Relaxed structures: LaY2Ga6

In LaY2Ga6, one Ga atom in 18 was replaced by Al, Ge or Sn. All runs used one cell of 27 atoms, in which the atoms and the lattice relaxed.

LaY2Ga6 (P-31m), relaxed in SG4 (VASP):
{"group": "P-31m", "cell": {"a": 7.291, "c": 4.143}, "sites": [["Ga", "6k", 0, 0.3355, 0.5002], ["La", "1a", 0, 0, 0], ["Y", "2c", "1/3", "2/3", 0]]}

LaY2Ga6 (started in P-31m), relaxed in HSE06 (our DFT code):
{"group": "P6/mmm", "cell": {"a": 7.342, "c": 4.244}, "sites": [["Ga", "6k", 0, 0.3354, 0.5], ["La", "1a", 0, 0, 0], ["Y", "2c", "1/3", "2/3", 0]]}

Al substituting for Ga in LaY2Ga6 (P-31m), 1 in 18, relaxed in r2SCAN (our DFT code):
27
Lattice="7.3191 0 -4.2583 3.6595 -6.3378 4.2583 -3.6595 -6.3378 -4.2583" pbc="T T T"
Ga 4.883 -8.471 -6.385
Ga 1.2 -6.338 -6.414
Ga 4.883 -4.205 -6.385
La 3.643 -6.338 -4.255
Ga 6.116 -6.338 -2.17
Ga 1.228 -10.549 -2.145
Ga 6.087 -10.546 -2.127
Ga 2.436 -8.467 -2.121
Ga 4.888 -8.463 -2.121
Al -1.203 -6.338 -2.127
Ga 1.215 -6.338 -2.129
Ga 8.522 -6.338 -2.106
Ga 2.436 -4.208 -2.121
Ga 4.888 -4.212 -2.121
Ga 1.228 -2.126 -2.145
Ga 6.087 -2.129 -2.127
Y 3.667 -10.552 -0.002
Y 0.008 -8.462 0.005
Y 7.318 -8.45 -0.003
La 3.664 -6.338 0
La 10.968 -6.338 -0.003
Y 0.008 -4.213 0.005
Y 7.318 -4.226 -0.003
Y 3.667 -2.123 -0.002
Ga 2.43 -8.462 2.123
Ga 2.43 -4.214 2.123
Ga 6.115 -6.338 2.174

Al substituting for Ga in LaY2Ga6 (P-31m), 1 in 18, relaxed in PBEsol (our DFT code):
27
Lattice="7.2958 0 -4.1516 3.6479 -6.3175 4.1516 -3.6479 -6.3175 -4.1516" pbc="T T T"
Ga 1.196 -6.318 -6.255
Ga 4.866 -8.444 -6.227
Ga 4.866 -4.191 -6.227
La 3.629 -6.318 -4.149
Ga 1.225 -10.516 -2.092
Ga 6.067 -10.513 -2.072
Ga 2.428 -8.44 -2.066
Ga 4.872 -8.436 -2.073
Al -1.2 -6.318 -2.072
Ga 1.211 -6.318 -2.074
Ga 6.097 -6.318 -2.114
Ga 8.495 -6.318 -2.063
Ga 2.428 -4.195 -2.066
Ga 4.872 -4.199 -2.073
Ga 1.225 -2.119 -2.092
Ga 6.067 -2.122 -2.072
Y 3.657 -10.517 -0.002
Y 0.009 -8.438 0.005
Y 7.292 -8.421 -0.003
La 3.655 -6.318 0
La 10.931 -6.318 -0.003
Y 0.009 -4.197 0.005
Y 7.292 -4.214 -0.003
Y 3.657 -2.118 -0.002
Ga 2.423 -8.435 2.075
Ga 6.096 -6.318 2.126
Ga 2.423 -4.2 2.075

Al substituting for Ga in LaY2Ga6 (P-31m), 1 in 18, relaxed in SG4 (VASP):
27
Lattice="7.3074 0 -4.1407 3.6537 -6.3276 4.1407 -3.6537 -6.3276 -4.1407" pbc="T T T"
Ga 4.874 -8.457 -6.208
Ga 1.199 -6.328 -6.234
Ga 4.874 -4.198 -6.208
La 3.635 -6.328 -4.138
Ga 1.227 -10.533 -2.079
Ga 6.078 -10.53 -2.067
Ga 2.432 -8.453 -2.064
Ga 4.88 -8.449 -2.069
Al -1.203 -6.328 -2.067
Ga 1.213 -6.328 -2.067
Ga 6.106 -6.328 -2.106
Ga 8.509 -6.328 -2.056
Ga 2.432 -4.202 -2.064
Ga 4.88 -4.206 -2.069
Ga 1.227 -2.122 -2.079
Ga 6.078 -2.125 -2.067
Y 3.662 -10.534 -0.002
Y 0.009 -8.451 0.005
Y 7.304 -8.434 -0.003
La 3.662 -6.328 -0.001
La 10.948 -6.328 -0.003
Y 0.009 -4.204 0.005
Y 7.304 -4.222 -0.003
Y 3.662 -2.121 -0.002
Ga 2.427 -8.448 2.064
Ga 6.105 -6.328 2.112
Ga 2.427 -4.207 2.064

Al substituting for Ga in LaY2Ga6 (P-31m), 1 in 18, relaxed in HSE06 (our DFT code):
27
Lattice="7.3526 0 -4.244 3.6763 -6.3675 4.2439 -3.6763 -6.3675 -4.2439" pbc="T T T"
Ga 4.906 -8.507 -6.364
Ga 1.208 -6.367 -6.391
Ga 4.906 -4.228 -6.364
La 3.66 -6.367 -4.241
Ga 6.143 -6.367 -2.158
Ga 1.233 -10.6 -2.138
Ga 6.116 -10.597 -2.12
Ga 2.447 -8.505 -2.115
Ga 4.909 -8.502 -2.115
Al -1.211 -6.367 -2.12
Ga 1.218 -6.367 -2.12
Ga 8.563 -6.367 -2.105
Ga 2.447 -4.23 -2.115
Ga 4.909 -4.233 -2.115
Ga 1.233 -2.135 -2.138
Ga 6.116 -2.138 -2.12
Y 3.683 -10.603 -0.002
Y 0.007 -8.502 0.006
Y 7.351 -8.49 -0.003
La 3.681 -6.367 0
La 11.019 -6.367 -0.003
Y 0.007 -4.233 0.006
Y 7.351 -4.245 -0.003
Y 3.683 -2.132 -0.002
Ga 2.442 -8.501 2.119
Ga 2.442 -4.234 2.119
Ga 6.142 -6.367 2.165

Ge substituting for Ga in LaY2Ga6 (P-31m), 1 in 18, relaxed in r2SCAN (our DFT code):
27
Lattice="7.2958 0 -4.2576 3.6478 -6.3205 4.2575 -3.6478 -6.3205 -4.2575" pbc="T T T"
Ga 4.853 -8.472 -6.393
Ga 1.196 -6.32 -6.358
Ga 4.853 -4.169 -6.393
Y 3.649 -10.535 -4.253
Y -0.006 -8.418 -4.252
La -3.639 -6.32 -4.252
La 3.662 -6.32 -4.264
Y -0.006 -4.223 -4.252
Y 3.649 -2.106 -4.253
Ga 8.491 -6.32 -2.161
Ga 1.228 -10.523 -2.111
Ga 6.06 -10.525 -2.126
Ga 2.425 -8.451 -2.13
Ga 4.876 -8.438 -2.15
Ge -1.202 -6.32 -2.126
Ga 1.228 -6.32 -2.133
Ga 6.097 -6.32 -2.089
Ga 2.425 -4.19 -2.13
Ga 4.876 -4.203 -2.15
Ga 1.228 -2.118 -2.111
Ga 6.06 -2.116 -2.126
Y -0.005 -8.418 -0.011
La 3.646 -6.32 0.001
Y -0.005 -4.223 -0.011
Ga 2.435 -8.436 2.136
Ga 6.096 -6.32 2.095
Ga 2.435 -4.205 2.136

Ge substituting for Ga in LaY2Ga6 (P-31m), 1 in 18, relaxed in PBEsol (our DFT code):
27
Lattice="7.2725 0 -4.1519 3.6362 -6.2995 4.1517 -3.6362 -6.2995 -4.1517" pbc="T T T"
Ga 4.838 -8.443 -6.236
Ga 1.193 -6.3 -6.19
Ga 4.838 -4.156 -6.236
La 3.656 -6.3 -4.159
Y 3.64 -10.498 -4.147
Y -0.007 -8.389 -4.146
La -3.627 -6.3 -4.146
Y -0.007 -4.21 -4.146
Y 3.64 -2.101 -4.147
Ga 1.224 -10.489 -2.054
Ga 6.041 -10.49 -2.078
Ga 2.418 -8.422 -2.083
Ga 4.86 -8.409 -2.088
Ge -1.199 -6.3 -2.073
Ga 1.224 -6.3 -2.081
Ga 8.465 -6.3 -2.104
Ga 2.418 -4.177 -2.083
Ga 4.86 -4.19 -2.088
Ga 1.224 -2.111 -2.054
Ga 6.041 -2.109 -2.078
Ga 6.077 -6.3 -2.035
Y -0.008 -8.384 -0.011
La 3.632 -6.3 0.001
Y -0.008 -4.215 -0.011
Ga 6.076 -6.3 2.028
Ga 2.427 -8.407 2.082
Ga 2.427 -4.192 2.082

Ge substituting for Ga in LaY2Ga6 (P-31m), 1 in 18, relaxed in SG4 (VASP):
27
Lattice="7.2823 0 -4.1416 3.6412 -6.3083 4.1417 -3.6412 -6.3083 -4.1417" pbc="T T T"
Ga 4.845 -8.452 -6.219
Ga 1.196 -6.308 -6.179
Ga 4.845 -4.165 -6.219
Y 3.644 -10.512 -4.137
Y -0.008 -8.4 -4.136
La -3.63 -6.308 -4.136
La 3.661 -6.308 -4.149
Y -0.008 -4.217 -4.136
Y 3.644 -2.104 -4.137
Ga 1.225 -10.503 -2.051
Ga 6.051 -10.505 -2.074
Ga 2.421 -8.433 -2.078
Ga 4.866 -8.421 -2.079
Ge -1.201 -6.308 -2.07
Ga 1.224 -6.308 -2.074
Ga 8.477 -6.308 -2.093
Ga 2.421 -4.184 -2.078
Ga 4.866 -4.196 -2.079
Ga 1.225 -2.113 -2.051
Ga 6.051 -2.112 -2.074
Ga 6.084 -6.308 -2.035
Y -0.008 -8.396 -0.01
La 3.636 -6.308 0.001
Y -0.008 -4.221 -0.01
Ga 6.084 -6.308 2.027
Ga 2.43 -8.419 2.075
Ga 2.43 -4.198 2.075

Ge substituting for Ga in LaY2Ga6 (P-31m), 1 in 18, relaxed in HSE06 (our DFT code):
27
Lattice="7.33 0 -4.238 3.6648 -6.3505 4.2377 -3.6648 -6.3505 -4.2377" pbc="T T T"
Ga 4.877 -8.508 -6.368
Ga 4.877 -4.193 -6.368
Ga 1.203 -6.35 -6.325
Y 3.668 -10.584 -4.232
Y -0.007 -8.456 -4.232
La -3.654 -6.35 -4.231
La 3.682 -6.35 -4.245
Y -0.007 -4.245 -4.232
Y 3.668 -2.117 -4.232
Ga 8.532 -6.35 -2.159
Ga 1.233 -10.574 -2.098
Ga 6.09 -10.577 -2.114
Ga 2.436 -8.49 -2.12
Ga 4.899 -8.477 -2.144
Ge -1.209 -6.35 -2.112
Ga 1.232 -6.35 -2.127
Ga 6.124 -6.35 -2.068
Ga 2.436 -4.211 -2.12
Ga 4.899 -4.224 -2.144
Ga 1.233 -2.127 -2.098
Ga 6.09 -2.124 -2.114
Y -0.007 -8.455 -0.012
La 3.661 -6.35 0.001
Y -0.007 -4.246 -0.012
Ga 2.447 -8.476 2.13
Ga 6.123 -6.35 2.077
Ga 2.447 -4.225 2.13

Sn substituting for Ga in LaY2Ga6 (P-31m), 1 in 18, relaxed in r2SCAN (our DFT code):
27
Lattice="7.3535 0 -4.2683 3.6772 -6.3583 4.2691 -3.6772 -6.3583 -4.2691" pbc="T T T"
Ga 4.824 -8.606 -6.386
Ga 1.185 -6.361 -6.373
Ga 4.824 -4.116 -6.386
La 3.655 -6.361 -4.267
Ga 4.91 -8.485 -2.157
Sn -1.208 -6.361 -2.16
Ga 8.551 -6.361 -2.165
Ga 4.91 -4.236 -2.157
Ga 1.23 -10.59 -2.1
Ga 6.073 -10.59 -2.135
Ga 2.456 -8.522 -2.147
Ga 1.341 -6.361 -2.093
Ga 6.143 -6.361 -2.126
Ga 2.456 -4.199 -2.147
Ga 1.23 -2.131 -2.1
Ga 6.073 -2.132 -2.135
Y 3.691 -10.559 -0.012
Y 0.004 -8.5 0.004
Y 7.334 -8.46 0.008
La 3.699 -6.361 0.007
La 10.982 -6.361 -0.006
Y 7.334 -4.261 0.008
Y 0.004 -4.222 0.004
Y 3.691 -2.162 -0.012
Ga 2.452 -8.472 2.125
Ga 6.133 -6.361 2.129
Ga 2.452 -4.249 2.125

Sn substituting for Ga in LaY2Ga6 (P-31m), 1 in 18, relaxed in PBEsol (our DFT code):
27
Lattice="7.3286 0 -4.1606 3.665 -6.3368 4.1619 -3.665 -6.3368 -4.1619" pbc="T T T"
Ga 4.808 -8.573 -6.212
Ga 1.181 -6.339 -6.2
Ga 4.808 -4.105 -6.212
La 3.645 -6.339 -4.161
Ga 6.052 -10.555 -2.092
Ga 2.447 -8.492 -2.11
Ga 4.893 -8.456 -2.096
Sn -1.204 -6.339 -2.123
Ga 6.122 -6.339 -2.081
Ga 8.523 -6.339 -2.112
Ga 2.447 -4.186 -2.11
Ga 4.893 -4.222 -2.096
Ga 6.052 -2.123 -2.092
Ga 1.226 -10.555 -2.033
Ga 1.334 -6.339 -2.012
Ga 1.226 -2.123 -2.033
Y 3.681 -10.518 -0.009
Y 0.001 -8.468 0.001
Y 7.308 -8.428 0.007
La 3.692 -6.339 0.007
La 10.94 -6.339 -0.004
Y 7.308 -4.25 0.007
Y 0.001 -4.21 0.001
Y 3.681 -2.16 -0.009
Ga 2.445 -8.443 2.061
Ga 6.113 -6.339 2.075
Ga 2.445 -4.235 2.061

Sn substituting for Ga in LaY2Ga6 (P-31m), 1 in 18, relaxed in SG4 (VASP):
27
Lattice="7.3384 0 -4.1513 3.6698 -6.3459 4.1524 -3.6698 -6.3459 -4.1524" pbc="T T T"
Ga 4.817 -8.582 -6.202
Ga 1.183 -6.348 -6.191
Ga 4.817 -4.114 -6.202
La 3.647 -6.348 -4.152
Ga 6.062 -10.57 -2.082
Ga 2.45 -8.504 -2.095
Ga 4.899 -8.467 -2.093
Sn -1.207 -6.348 -2.11
Ga 6.128 -6.348 -2.083
Ga 8.533 -6.348 -2.106
Ga 2.45 -4.193 -2.095
Ga 4.899 -4.229 -2.093
Ga 6.062 -2.127 -2.082
Ga 1.228 -10.571 -2.036
Ga 1.333 -6.348 -2.023
Ga 1.228 -2.125 -2.036
Y 3.685 -10.536 -0.008
Y 0.002 -8.481 0.001
Y 7.318 -8.44 0.006
La 3.695 -6.348 0.007
La 10.956 -6.348 -0.003
Y 7.318 -4.256 0.006
Y 0.002 -4.215 0.001
Y 3.685 -2.16 -0.008
Ga 2.448 -8.455 2.061
Ga 6.12 -6.348 2.076
Ga 2.448 -4.242 2.061

Sn substituting for Ga in LaY2Ga6 (P-31m), 1 in 18, relaxed in HSE06 (our DFT code):
27
Lattice="7.3876 0 -4.248 3.6938 -6.388 4.2481 -3.6938 -6.388 -4.2481" pbc="T T T"
Ga 4.85 -8.64 -6.358
Ga 4.85 -4.14 -6.358
Ga 1.192 -6.39 -6.338
La 3.675 -6.39 -4.248
Ga 4.932 -8.524 -2.151
Ga 8.592 -6.39 -2.164
Ga 4.932 -4.257 -2.151
Ga 1.234 -10.641 -2.083
Ga 6.103 -10.64 -2.123
Ga 2.466 -8.561 -2.137
Sn -1.215 -6.39 -2.145
Ga 1.343 -6.39 -2.092
Ga 6.17 -6.39 -2.11
Ga 2.466 -4.219 -2.137
Ga 1.234 -2.14 -2.083
Ga 6.103 -2.141 -2.123
Y 3.707 -10.611 -0.009
Y 0.003 -8.536 0.001
Y 7.368 -8.498 0.008
La 3.714 -6.39 0.007
La 11.033 -6.39 -0.003
Y 7.368 -4.282 0.008
Y 0.003 -4.244 0.001
Y 3.707 -2.169 -0.009
Ga 2.464 -8.512 2.116
Ga 6.159 -6.39 2.114
Ga 2.464 -4.269 2.116
